HfNb2VC4 (I4/mmm)

The starting structure is that of HfC (Fm-3m), with 1/2 of the Hf replaced by Nb and 1/4 of the Hf replaced by V in one ordered arrangement.

How was it computed?
r2SCAN: meta-GGA DFT (our DFT code), gave the structure
HSE06: hybrid DFT (our DFT code), at the r2SCAN geometry
PBEsol: plane-wave DFT (our DFT code), relaxed for itself
PET-MAD-S 1.6: machine-learned potential, relaxed for itself

Computing times, on virtual CPUs of a shared AMD EPYC server
Method | k-points | One run
r2SCAN (our DFT code) | 12×12×12 | 81 s on 1 CPU
r2SCAN (VASP) | 12×12×12 | not given
PBEsol (our DFT code) | 12×12×12 | 42 s on 1 CPU
TM (VASP) | 12×12×12 | not given
r2SCAN+D3(BJ)-ATM+SOC (our DFT code) | 12×12×12 | 2.2 min on 2 CPUs
HSE06 (our DFT code) | 10×10×10 | 50 s on 12 CPUs
PET-MAD-S 1.6 | n/a | under 1 s on 1 CPU
One run is the wall time to compute the 8-atom cell from scratch, at fixed geometry with those k-points, plus any analysis of its bands, orbitals and charges, which differs between methods.

The formation energy's elemental references include diamond-cubic C. HSE06 tends to make a metal's bands too wide and its moments too large, so a GGA is often nearer to measurement. The density of states is a broadened average over interpolated bands, and can be 20% or more from the value at the Fermi level itself.

Where are the atoms?
The crystal is tetragonal, I4/mmm (No. 139), with a = 4.463 Å, c = 8.864 Å. Its sites are C 4e (0, 0, 0.254), 4c (0, 1/2, 0); V 2b (0, 0, 1/2); Nb 4d (0, 1/2, 1/4); Hf 2a (0, 0, 0).

What is known of its stability?
At 0 K, PBEsol finds an imaginary vibration in a supercell of 512 atoms, which may only come from too few k-points.

What does the calculation predict?
Property | Method and value
Formation energy (eV/atom) | r2SCAN gives −0.715, PBEsol gives −0.635, PET-MAD-S 1.6 gives −0.725
Volume per atom (Å³) | r2SCAN gives 11.03, PBEsol gives 10.80, PET-MAD-S 1.6 gives 10.99
Bulk modulus (GPa) | PBEsol gives 297, PET-MAD-S 1.6 gives 258
Density of states at E_F (states/eV per atom) | r2SCAN gives 0.38, HSE06 gives 0.31, PBEsol gives 0.39
Shear modulus (GPa) | PBEsol gives 204, PET-MAD-S 1.6 gives 170
Debye temperature from elasticity (K) | PBEsol gives 714, PET-MAD-S 1.6 gives 654
Highest phonon at Γ (cm⁻¹) | PBEsol gives 660, PET-MAD-S 1.6 gives 653

It has no band gap in r2SCAN, and the states at the Fermi level are mainly V d and Nb d. It has none in HSE06 either.